Relaxed structures: CdGa2O4

One point defect at a time was put into CdGa2O4: Ga vacancy; Cd vacancy. The perfect cell has 28 atoms. Its lattice was held, and the atoms relaxed.

A neutral Ga vacancy in CdGa2O4 (Fd-3m), 28-atom cell, spin-polarized, relaxed in PBEsol (VASP):
{"group": "P2/m", "cell": {"a": 6.107, "b": 6.107, "c": 8.637, "beta": 90.0}, "sites": [["Cd", "2m", 0.267, 0, 0.8714], ["Cd", "2n", 0.2621, 0.5, 0.6261], ["Ga", "1b", 0, 0.5, 0], ["Ga", "1c", 0, 0, 0.5], ["Ga", "1e", 0.5, 0.5, 0], ["Ga", "4o", 0.2369, 0.2505, 0.2473], ["O", "2m", 0.0201, 0, 0.2625], ["O", "2m", 0.4333, 0, 0.2468], ["O", "2n", 0.0237, 0.5, 0.2255], ["O", "2n", 0.4562, 0.5, 0.232], ["O", "4o", 0.2115, 0.2336, 0.4712], ["O", "4o", 0.2503, 0.2869, 0.0146]]}

A neutral Cd vacancy in CdGa2O4 (Fd-3m), 28-atom cell, spin-polarized, relaxed in PBEsol (VASP):
{"group": "P-4m2", "cell": {"a": 6.107, "c": 8.637}, "sites": [["Cd", "1c", 0.5, 0.5, 0.5], ["Cd", "2g", 0, 0.5, 0.7531], ["Ga", "4j", 0, 0.2493, 0.3742], ["Ga", "4k", 0.2538, 0.5, 0.1228], ["O", "4j", 0, 0.214, 0.6076], ["O", "4j", 0, 0.2962, 0.1408], ["O", "4k", 0.2143, 0.5, 0.3576], ["O", "4k", 0.2882, 0.5, 0.8915]]}
